Tetragonal ZrGa2In from first principles

ZrGa2In was built from ZrGa2Al (P4/mmm) by replacing Al by In.

Method
Structure relaxed by PBEsol in our DFT code. Relaxed separately: the hybrid HSE06 (our DFT code).

Computing times, on virtual CPUs of a shared AMD EPYC server
Method | k-points | One run
PBEsol (our DFT code) | 8×8×9 | 22 s on 1 CPU
r2SCAN (our DFT code) | 8×8×9 | 26 s on 1 CPU
MS-B86bl (VASP) | 8×8×9 | not given
HSE06 (our DFT code) | 7×7×7 | 39 s on 2 CPUs
One run is the wall time to compute the 4-atom cell from scratch, at fixed geometry with those k-points, plus any analysis of its bands, orbitals and charges, which differs between methods.

PBEsol: This metal's shear constants change too much with the k-mesh or smearing to give. The plasma energy is the unscreened one, from the bands' slopes on the Fermi surface, which was sampled on a fine grid of its own, and not on the k-mesh. It is not the plasmon's energy, which is shifted by transitions between bands. Among metals that have been measured, Drude fits to optical data mostly come within 10% of such values for simple and noble metals. They are up to about 40% lower for transition metals and their compounds, and lower still for strongly correlated ones. The mean over directions is a root mean square. The product ρλ of resistivity and mean free path follows from the Fermi surface alone, which was sampled on a fine grid of its own, and not on the k-mesh. It assumes one mean free path λ for all electrons, and gives neither ρ nor λ by itself. The smaller it is, the less resistivity a thin film's or wire's surfaces add. As a guide to real films it is rough: among metals that have been measured, fits to resistivity against thickness match it for some, and are larger for most, at times tenfold. The mean over directions is a harmonic one. HSE06 tends to make a metal's bands too wide and its moments too large, so a GGA is often nearer to measurement.

Structure
The crystal is tetragonal (P4/mmm). Its primitive cell in extended XYZ format, in Å:
4
Lattice="4.2896 0 0 0 4.2896 0 0 0 4.0155" pbc="T T T"
In 2.145 2.145 0
Ga 0 2.145 2.008
Ga 2.145 0 2.008
Zr 0 0 0

Properties
Property | PBEsol | HSE06
Formation energy (eV/atom) | −0.396 | −0.391
Volume per atom (Å³) | 18.47 | 18.95
Drude plasma energy (mean over directions), in eV | 6.74 | n/a
Resistivity times mean free path, ρλ (mean over directions), in 10⁻¹⁶ Ω m² | 10.01 | n/a

It has no band gap in PBEsol. It has none in HSE06 either.

Stability
At 0 K, PBEsol in the program GPAW finds no imaginary vibration at the zone centre.